Computed properties of Ta3V3B8 (Cm)

The starting structure is that of V3B4 (Immm), with half of the V replaced by Ta in one ordered arrangement.

We optimised the atoms and lattice with plane-wave r2SCAN in VASP, keeping the symmetry. For comparison we relaxed it with the machine-learned potential MACE-MPA-0.

Computing times, on virtual CPUs of a shared Intel Xeon server
Method | k-points | One run
r2SCAN (VASP) | 11×5×11 | not given
r2SCAN (GPAW) | 11×5×11 | 23 min on 8 CPUs
MACE-MPA-0 | n/a | under 1 s on 1 CPU
One run is the wall time to compute the 14-atom cell from scratch, at fixed geometry with those k-points, plus any analysis of its bands, orbitals and charges, which differs between methods.

The density of states is a broadened average over interpolated bands, and can be 20% or more from the value at the Fermi level itself.

data_Ta3V3B8
_symmetry_space_group_name_H-M 'Cm'
_symmetry_Int_Tables_number 8
_cell_length_a 14.018
_cell_length_b 3.055
_cell_length_c 6.348
_cell_angle_alpha 90
_cell_angle_beta 103.08
_cell_angle_gamma 90
loop_
_atom_site_label
_atom_site_fract_x
_atom_site_fract_y
_atom_site_fract_z
B1 0.3672 0 0.687
B2 0.6347 0 0.8219
B3 0.937 0 0.7262
B4 0.0665 0 0.7919
B5 0.3675 0 0.1804
B6 0.6353 0 0.3131
B7 0.9374 0 0.2108
B8 0.0669 0 0.2749
V1 0.501 0 0.0007
V2 0.1821 0 0.5908
V3 0.1827 0 0.0913
Ta1 0.8098 0 0.9052
Ta2 0.5017 0 0.5007
Ta3 0.8104 0 0.4051

At 0 K, MACE-MPA-0 finds no imaginary vibration in a supercell of 28 atoms.

Property | Method and value
Formation energy (eV/atom) | r2SCAN gives −0.817, MACE-MPA-0 gives −0.788
Volume per atom (Å³) | r2SCAN gives 9.46, MACE-MPA-0 gives 9.57
Bulk modulus (GPa) | MACE-MPA-0 gives 339
Density of states within 0.4 eV of E_F (states/eV per atom) | r2SCAN gives 0.33

It has no band gap in r2SCAN, and the states at the Fermi level are mainly V d and Ta d.